BaCaCu4O6 (P21/m)

BaCaCu4O6 was built from CaCu2O3 (Pmmn) by making a 2 + 2 superlattice of Ca and Pb (100) planes, then replacing Pb by Ba.

We optimised the atoms and lattice with plane-wave r2SCAN in our DFT code, keeping the symmetry. We then ran the hybrid HSE06 (VASP) on the result. For comparison we relaxed it with PBEsol (our DFT code).

Computing times, on virtual CPUs of a shared AMD EPYC server
Method | k-points | One run
r2SCAN (our DFT code) | 6×3×2 | 2.6 min on 2 CPUs
PBEsol (our DFT code) | 6×3×2 | 96 s on 1 CPU
r2SCAN+rVV10 (our DFT code) | 6×3×2 | 40 s on 2 CPUs
r2SCAN0 (VASP) | 3×2×1 | not given
HSE06 (VASP) | 3×2×1 | not given
PBEsol+DMFT (w2dynamics) | 10×4×4 | not given
One run is the wall time to compute the 24-atom cell from scratch, at fixed geometry with those k-points, plus any analysis of its bands, orbitals and charges, which differs between methods. DMFT's k-points and times are for primitive cells, which can have fewer atoms, and one run covers its bands and all the iterations of its loop.

A review of the runs doubts the band gap from PBEsol+DMFT (w2dynamics), as the run may have ended in a false, metastable or unconverged electronic or spin state.

Property | r2SCAN | HSE06 | PBEsol
Band gap (eV) | 0.38 | 0.83 | 0.32
Formation energy (eV/atom) | −1.477 | n/a | −1.351
Volume per atom (Å³) | 14.07 | n/a | 13.84
Bulk modulus (GPa) | 58 | n/a | 56

In r2SCAN the valence edge is mainly Cu d and O p; the conduction edge is mainly O p and Cu d. r2SCAN0 typically makes a semiconductor's gap 0.7 eV too wide. The hybrid r2SCAN0 in the program VASP disagrees on the band gap, giving 1.48 eV. BEEF-vdW in the program VASP disagrees on the volume per atom, giving 15.06 Å³. The hybrid r2SCAN0 in our DFT code has no result, as it relaxes the parent to another structure. The hybrid HSE06 in our DFT code has no result, as its relaxation didn't settle in 14 steps. Dynamical mean-field theory (PBEsol+DMFT in w2dynamics; U = 9.4 eV and J = 0.98 eV on Cu d; a static U of 8 eV on O p) describes the paramagnet at 600 K. Such results depend on U and J, and some true Mott insulators stay metals. The paramagnet is a Fermi liquid. It has a mass enhancement of 1.0 and no large unscreened d moment.

At 0 K, PBEsol finds no imaginary vibration at the zone centre.

data_BaCaCu4O6
_symmetry_space_group_name_H-M 'P21/m'
_symmetry_Int_Tables_number 11
_cell_length_a 3.794
_cell_length_b 9.798
_cell_length_c 9.101
_cell_angle_alpha 90
_cell_angle_beta 93.76
_cell_angle_gamma 90
loop_
_atom_site_label
_atom_site_fract_x
_atom_site_fract_y
_atom_site_fract_z
O1 0.1552 0.75 0.1102
O2 0.7306 0.25 0.4085
O3 0.6303 0.074 0.0935
O4 0.5059 0.0982 0.6847
Ba1 0.1235 0.25 0.1699
Ca1 0.0014 0.75 0.3545
Cu1 0.4146 0.5913 0.1113
Cu2 0.6013 0.0694 0.388